Relaxed structures: AgAlS2

The amount of Ca in AgAlS2 was varied, by putting it in place of one Ag atom in cells of 36 and 16 atoms. In each cell the atoms and the lattice relaxed.

AgAlS2 (P3m1), relaxed in LAK (VASP):
{"group": "P3m1", "cell": {"a": 3.541, "c": 7.0}, "sites": [["Ag", "1b", "1/3", "2/3", 0.0054], ["Al", "1a", 0, 0, 0.5366], ["S", "1b", "1/3", "2/3", 0.3595], ["S", "1c", "2/3", "1/3", 0.7334]]}

Ca substituting for Ag in AgAlS2 (P3m1), 11.1% Ca, relaxed in r2SCAN (VASP):
{"group": "R3m", "cell": {"a": 10.578, "c": 21.019}, "sites": [["Ag", "3a", 0, 0, 0.3358], ["Ag", "3a", 0, 0, 0.9894], ["Ag", "18c", 0.0016, 0.2786, 0.9959], ["Al", "9b", 0.2181, 0.1091, 0.4862], ["Al", "9b", 0.2184, 0.4368, 0.4844], ["Al", "9b", 0.2217, 0.1109, 0.1607], ["Ca", "3a", 0, 0, 0.6735], ["S", "3a", 0, 0, 0.2203], ["S", "3a", 0, 0, 0.5466], ["S", "3a", 0, 0, 0.868], ["S", "9b", 0.0991, 0.5496, 0.4171], ["S", "9b", 0.1106, 0.2212, 0.4202], ["S", "9b", 0.1108, 0.5554, 0.7626], ["S", "18c", 0.003, 0.3337, 0.5488]]}

Ca substituting for Ag in AgAlS2 (P3m1), 11.1% Ca, relaxed in PBEsol (VASP):
{"group": "R3m", "cell": {"a": 10.531, "c": 20.572}, "sites": [["Ag", "3a", 0, 0, 0.3369], ["Ag", "3a", 0, 0, 0.994], ["Ag", "18c", 0.0009, 0.2839, 0.9972], ["Al", "9b", 0.2178, 0.1089, 0.4838], ["Al", "9b", 0.219, 0.438, 0.4853], ["Al", "9b", 0.222, 0.444, 0.8279], ["Ca", "3a", 0, 0, 0.6728], ["S", "3a", 0, 0, 0.221], ["S", "3a", 0, 0, 0.5449], ["S", "3a", 0, 0, 0.8737], ["S", "9b", 0.1002, 0.5501, 0.4173], ["S", "9b", 0.1095, 0.5547, 0.083], ["S", "9b", 0.1095, 0.2191, 0.093], ["S", "18c", 0.0019, 0.3311, 0.5495]]}

Ca substituting for Ag in AgAlS2 (P3m1), 11.1% Ca, relaxed in HSE06 (our DFT code):
{"group": "R3m", "cell": {"a": 10.591, "c": 20.998}, "sites": [["Ag", "3a", 0, 0, 0.3358], ["Ag", "3a", 0, 0, 0.991], ["Ag", "18c", 0.0008, 0.2839, 0.9964], ["Al", "9b", 0.2185, 0.1093, 0.4863], ["Al", "9b", 0.2186, 0.4372, 0.4849], ["Al", "9b", 0.2215, 0.1107, 0.1598], ["Ca", "3a", 0, 0, 0.6739], ["S", "3a", 0, 0, 0.2192], ["S", "3a", 0, 0, 0.5468], ["S", "3a", 0, 0, 0.8688], ["S", "9b", 0.1, 0.55, 0.4172], ["S", "9b", 0.1106, 0.2213, 0.4207], ["S", "9b", 0.1107, 0.5553, 0.7617], ["S", "18c", 0.0025, 0.3339, 0.5483]]}

Ca substituting for Ag in AgAlS2 (P3m1), 25% Ca, relaxed in r2SCAN (VASP):
{"group": "P3m1", "cell": {"a": 7.083, "c": 7.009}, "sites": [["Ag", "3d", 0.0472, 0.5236, 0.0066], ["Al", "1b", "1/3", "2/3", 0.5249], ["Al", "3d", 0.3414, 0.1707, 0.5397], ["Ca", "1a", 0, 0, 0.9899], ["S", "1a", 0, 0, 0.3726], ["S", "1c", "2/3", "1/3", 0.7429], ["S", "3d", 0.1695, 0.3389, 0.7345], ["S", "3d", 0.5009, 0.0019, 0.3557]]}

Ca substituting for Ag in AgAlS2 (P3m1), 25% Ca, relaxed in PBEsol (VASP):
{"group": "P3m1", "cell": {"a": 7.057, "c": 6.889}, "sites": [["Ag", "3d", 0.5215, 0.043, 0.9979], ["Al", "1c", "2/3", "1/3", 0.4775], ["Al", "3d", 0.1711, 0.3423, 0.459], ["Ca", "1a", 0, 0, 0.0092], ["S", "1a", 0, 0, 0.6247], ["S", "1b", "1/3", "2/3", 0.2492], ["S", "3d", 0.0024, 0.5012, 0.6487], ["S", "3d", 0.3418, 0.1709, 0.2608]]}

Ca substituting for Ag in AgAlS2 (P3m1), 25% Ca, relaxed in LDA (our DFT code):
{"group": "P3m1", "cell": {"a": 7.0, "c": 6.799}, "sites": [["Ag", "3d", 0.0442, 0.5221, 0.0011], ["Al", "1b", "1/3", "2/3", 0.5216], ["Al", "3d", 0.3424, 0.1712, 0.5412], ["Ca", "1a", 0, 0, 0.9903], ["S", "1a", 0, 0, 0.3752], ["S", "1c", "2/3", "1/3", 0.7541], ["S", "3d", 0.1711, 0.3421, 0.7405], ["S", "3d", 0.5014, 0.0029, 0.35]]}

Ca substituting for Ag in AgAlS2 (P3m1), 25% Ca, relaxed in LAK (VASP):
{"group": "P3m1", "cell": {"a": 7.111, "c": 7.247}, "sites": [["Ag", "3d", 0.5252, 0.0505, 0.9858], ["Al", "1c", "2/3", "1/3", 0.4707], ["Al", "3d", 0.1696, 0.3393, 0.4617], ["Ca", "1a", 0, 0, 0.016], ["S", "1a", 0, 0, 0.6341], ["S", "1b", "1/3", "2/3", 0.2664], ["S", "3d", 0.0027, 0.5013, 0.635], ["S", "3d", 0.3328, 0.1664, 0.2752]]}
